Relaxed structures: CsRbThPbS4

In CsRbThPbS4, every Pb atom was replaced by Ge, Sr, Sn or Ba. Each began in the structure of CsRbThPbS4, and the atoms and the lattice relaxed within its symmetry.

CsRbThPbS4 (P2/m), relaxed in HSE06 (our DFT code):
{"group": "P2/m", "cell": {"a": 7.492, "b": 4.272, "c": 8.153, "beta": 106.88}, "sites": [["Cs", "1a", 0, 0, 0], ["Pb", "1f", 0, 0.5, 0.5], ["Rb", "1e", 0.5, 0.5, 0], ["S", "2m", 0.2563, 0, 0.6968], ["S", "2n", 0.2899, 0.5, 0.3095], ["Th", "1g", 0.5, 0, 0.5]]}

CsRbThPbS4 (P2/m), relaxed in mBEEF (VASP):
{"group": "P2/m", "cell": {"a": 7.517, "b": 4.29, "c": 8.194, "beta": 106.84}, "sites": [["Cs", "1a", 0, 0, 0], ["Pb", "1f", 0, 0.5, 0.5], ["Rb", "1e", 0.5, 0.5, 0], ["S", "2m", 0.2577, 0, 0.6952], ["S", "2n", 0.2922, 0.5, 0.3116], ["Th", "1g", 0.5, 0, 0.5]]}

CsRbThGeS4 (P2/m), unstable to distortion according to a learned potential, relaxed in PBEsol (our DFT code):
{"group": "P2/m", "cell": {"a": 7.108, "b": 4.144, "c": 8.021, "beta": 106.79}, "sites": [["Cs", "1a", 0, 0, 0], ["Ge", "1f", 0, 0.5, 0.5], ["Rb", "1e", 0.5, 0.5, 0], ["S", "2m", 0.2331, 0, 0.6865], ["S", "2n", 0.2725, 0.5, 0.3124], ["Th", "1g", 0.5, 0, 0.5]]}

CsRbThGeS4 (P2/m), unstable to distortion according to a learned potential, relaxed in r2SCAN (our DFT code):
{"group": "P2/m", "cell": {"a": 7.179, "b": 4.194, "c": 8.159, "beta": 106.71}, "sites": [["Cs", "1a", 0, 0, 0], ["Ge", "1f", 0, 0.5, 0.5], ["Rb", "1e", 0.5, 0.5, 0], ["S", "2m", 0.2349, 0, 0.6867], ["S", "2n", 0.2744, 0.5, 0.3126], ["Th", "1g", 0.5, 0, 0.5]]}

CsRbThGeS4 (P2/m), unstable to distortion according to a learned potential, relaxed in r2SCAN+SOC (our DFT code):
{"group": "P2/m", "cell": {"a": 7.178, "b": 4.191, "c": 8.159, "beta": 106.7}, "sites": [["Cs", "1a", 0, 0, 0], ["Ge", "1f", 0, 0.5, 0.5], ["Rb", "1e", 0.5, 0.5, 0], ["S", "2m", 0.235, 0, 0.6867], ["S", "2n", 0.2745, 0.5, 0.3126], ["Th", "1g", 0.5, 0, 0.5]]}

CsRbThGeS4 (P2/m), unstable to distortion according to a learned potential, relaxed in mBEEF (VASP):
{"group": "P2/m", "cell": {"a": 7.215, "b": 4.211, "c": 8.163, "beta": 106.47}, "sites": [["Cs", "1a", 0, 0, 0], ["Ge", "1f", 0, 0.5, 0.5], ["Rb", "1e", 0.5, 0.5, 0], ["S", "2m", 0.2364, 0, 0.6847], ["S", "2n", 0.2788, 0.5, 0.3151], ["Th", "1g", 0.5, 0, 0.5]]}

CsRbThSrS4 (P2/m), relaxed in PBEsol (our DFT code):
{"group": "P2/m", "cell": {"a": 7.412, "b": 4.258, "c": 8.081, "beta": 107.28}, "sites": [["Cs", "1a", 0, 0, 0], ["Rb", "1e", 0.5, 0.5, 0], ["S", "2m", 0.2553, 0, 0.6971], ["S", "2n", 0.2893, 0.5, 0.3083], ["Sr", "1f", 0, 0.5, 0.5], ["Th", "1g", 0.5, 0, 0.5]]}

CsRbThSrS4 (P2/m), relaxed in r2SCAN (our DFT code):
{"group": "P2/m", "cell": {"a": 7.5, "b": 4.304, "c": 8.205, "beta": 107.13}, "sites": [["Cs", "1a", 0, 0, 0], ["Rb", "1e", 0.5, 0.5, 0], ["S", "2m", 0.2556, 0, 0.696], ["S", "2n", 0.2897, 0.5, 0.309], ["Sr", "1f", 0, 0.5, 0.5], ["Th", "1g", 0.5, 0, 0.5]]}

CsRbThSrS4 (P2/m), relaxed in r2SCAN+SOC (our DFT code):
{"group": "P2/m", "cell": {"a": 7.499, "b": 4.301, "c": 8.204, "beta": 107.11}, "sites": [["Cs", "1a", 0, 0, 0], ["Rb", "1e", 0.5, 0.5, 0], ["S", "2m", 0.2557, 0, 0.696], ["S", "2n", 0.2898, 0.5, 0.309], ["Sr", "1f", 0, 0.5, 0.5], ["Th", "1g", 0.5, 0, 0.5]]}

CsRbThSrS4 (P2/m), relaxed in mBEEF (VASP):
{"group": "P2/m", "cell": {"a": 7.533, "b": 4.319, "c": 8.231, "beta": 107.08}, "sites": [["Cs", "1a", 0, 0, 0], ["Rb", "1e", 0.5, 0.5, 0], ["S", "2m", 0.2578, 0, 0.694], ["S", "2n", 0.2927, 0.5, 0.3115], ["Sr", "1f", 0, 0.5, 0.5], ["Th", "1g", 0.5, 0, 0.5]]}

CsRbThSnS4 (P2/m), unstable to distortion according to a learned potential, relaxed in PBEsol (our DFT code):
{"group": "P2/m", "cell": {"a": 7.382, "b": 4.205, "c": 7.992, "beta": 106.92}, "sites": [["Cs", "1a", 0, 0, 0], ["Rb", "1e", 0.5, 0.5, 0], ["S", "2m", 0.2494, 0, 0.6943], ["S", "2n", 0.2843, 0.5, 0.3099], ["Sn", "1f", 0, 0.5, 0.5], ["Th", "1g", 0.5, 0, 0.5]]}

CsRbThSnS4 (P2/m), unstable to distortion according to a learned potential, relaxed in r2SCAN (our DFT code):
{"group": "P2/m", "cell": {"a": 7.46, "b": 4.252, "c": 8.125, "beta": 106.8}, "sites": [["Cs", "1a", 0, 0, 0], ["Rb", "1e", 0.5, 0.5, 0], ["S", "2m", 0.2502, 0, 0.6936], ["S", "2n", 0.2855, 0.5, 0.3104], ["Sn", "1f", 0, 0.5, 0.5], ["Th", "1g", 0.5, 0, 0.5]]}

CsRbThSnS4 (P2/m), unstable to distortion according to a learned potential, relaxed in r2SCAN+SOC (our DFT code):
{"group": "P2/m", "cell": {"a": 7.459, "b": 4.249, "c": 8.124, "beta": 106.78}, "sites": [["Cs", "1a", 0, 0, 0], ["Rb", "1e", 0.5, 0.5, 0], ["S", "2m", 0.2503, 0, 0.6936], ["S", "2n", 0.2856, 0.5, 0.3103], ["Sn", "1f", 0, 0.5, 0.5], ["Th", "1g", 0.5, 0, 0.5]]}

CsRbThSnS4 (P2/m), unstable to distortion according to a learned potential, relaxed in mBEEF (VASP):
{"group": "P2/m", "cell": {"a": 7.469, "b": 4.267, "c": 8.159, "beta": 106.82}, "sites": [["Cs", "1a", 0, 0, 0], ["Rb", "1e", 0.5, 0.5, 0], ["S", "2m", 0.2523, 0, 0.6917], ["S", "2n", 0.2885, 0.5, 0.3129], ["Sn", "1f", 0, 0.5, 0.5], ["Th", "1g", 0.5, 0, 0.5]]}

CsRbThBaS4 (P2/m), relaxed in PBEsol (our DFT code):
{"group": "P2/m", "cell": {"a": 7.696, "b": 4.32, "c": 8.056, "beta": 107.56}, "sites": [["Ba", "1f", 0, 0.5, 0.5], ["Cs", "1a", 0, 0, 0], ["Rb", "1e", 0.5, 0.5, 0], ["S", "2m", 0.2691, 0, 0.7014], ["S", "2n", 0.2972, 0.5, 0.3079], ["Th", "1g", 0.5, 0, 0.5]]}

CsRbThBaS4 (P2/m), relaxed in r2SCAN (our DFT code):
{"group": "P2/m", "cell": {"a": 7.793, "b": 4.369, "c": 8.183, "beta": 107.39}, "sites": [["Ba", "1f", 0, 0.5, 0.5], ["Cs", "1a", 0, 0, 0], ["Rb", "1e", 0.5, 0.5, 0], ["S", "2m", 0.2701, 0, 0.7008], ["S", "2n", 0.2979, 0.5, 0.3082], ["Th", "1g", 0.5, 0, 0.5]]}

CsRbThBaS4 (P2/m), relaxed in r2SCAN+SOC (our DFT code):
{"group": "P2/m", "cell": {"a": 7.792, "b": 4.366, "c": 8.183, "beta": 107.37}, "sites": [["Ba", "1f", 0, 0.5, 0.5], ["Cs", "1a", 0, 0, 0], ["Rb", "1e", 0.5, 0.5, 0], ["S", "2m", 0.2701, 0, 0.7008], ["S", "2n", 0.2979, 0.5, 0.3082], ["Th", "1g", 0.5, 0, 0.5]]}

CsRbThBaS4 (P2/m), relaxed in mBEEF (VASP):
{"group": "P2/m", "cell": {"a": 7.804, "b": 4.38, "c": 8.22, "beta": 107.36}, "sites": [["Ba", "1f", 0, 0.5, 0.5], ["Cs", "1a", 0, 0, 0], ["Rb", "1e", 0.5, 0.5, 0], ["S", "2m", 0.2712, 0, 0.6981], ["S", "2n", 0.2998, 0.5, 0.3107], ["Th", "1g", 0.5, 0, 0.5]]}

CsRbThBaS4 (P2/m), held on the lattice of CsRbThPbS4, relaxed in HSE06 (our DFT code):
{"group": "P2/m", "cell": {"a": 7.492, "b": 4.272, "c": 8.153, "beta": 106.88}, "sites": [["Ba", "1f", 0, 0.5, 0.5], ["Cs", "1a", 0, 0, 0], ["Rb", "1e", 0.5, 0.5, 0], ["S", "2m", 0.2693, 0, 0.7061], ["S", "2n", 0.2958, 0.5, 0.3052], ["Th", "1g", 0.5, 0, 0.5]]}

CsRbThBaS4 (P2/m), held on the lattice of CsRbThPbS4, relaxed in PBEsol (our DFT code):
{"group": "P2/m", "cell": {"a": 7.415, "b": 4.232, "c": 8.033, "beta": 107.02}, "sites": [["Ba", "1f", 0, 0.5, 0.5], ["Cs", "1a", 0, 0, 0], ["Rb", "1e", 0.5, 0.5, 0], ["S", "2m", 0.2687, 0, 0.7081], ["S", "2n", 0.2952, 0.5, 0.3038], ["Th", "1g", 0.5, 0, 0.5]]}

CsRbThBaS4 (P2/m), held on the lattice of CsRbThPbS4, relaxed in r2SCAN (our DFT code):
{"group": "P2/m", "cell": {"a": 7.499, "b": 4.279, "c": 8.162, "beta": 106.88}, "sites": [["Ba", "1f", 0, 0.5, 0.5], ["Cs", "1a", 0, 0, 0], ["Rb", "1e", 0.5, 0.5, 0], ["S", "2m", 0.2695, 0, 0.7073], ["S", "2n", 0.2956, 0.5, 0.3044], ["Th", "1g", 0.5, 0, 0.5]]}

CsRbThBaS4 (P2/m), held on the lattice of CsRbThPbS4, relaxed in r2SCAN+SOC (our DFT code):
{"group": "P2/m", "cell": {"a": 7.5, "b": 4.274, "c": 8.16, "beta": 106.87}, "sites": [["Ba", "1f", 0, 0.5, 0.5], ["Cs", "1a", 0, 0, 0], ["Rb", "1e", 0.5, 0.5, 0], ["S", "2m", 0.2696, 0, 0.7073], ["S", "2n", 0.2956, 0.5, 0.3044], ["Th", "1g", 0.5, 0, 0.5]]}

CsRbThBaS4 (P2/m), held on the lattice of CsRbThPbS4, relaxed in mBEEF (VASP):
{"group": "P2/m", "cell": {"a": 7.516, "b": 4.29, "c": 8.194, "beta": 106.85}, "sites": [["Ba", "1f", 0, 0.5, 0.5], ["Cs", "1a", 0, 0, 0], ["Rb", "1e", 0.5, 0.5, 0], ["S", "2m", 0.2706, 0, 0.7044], ["S", "2n", 0.2976, 0.5, 0.3075], ["Th", "1g", 0.5, 0, 0.5]]}
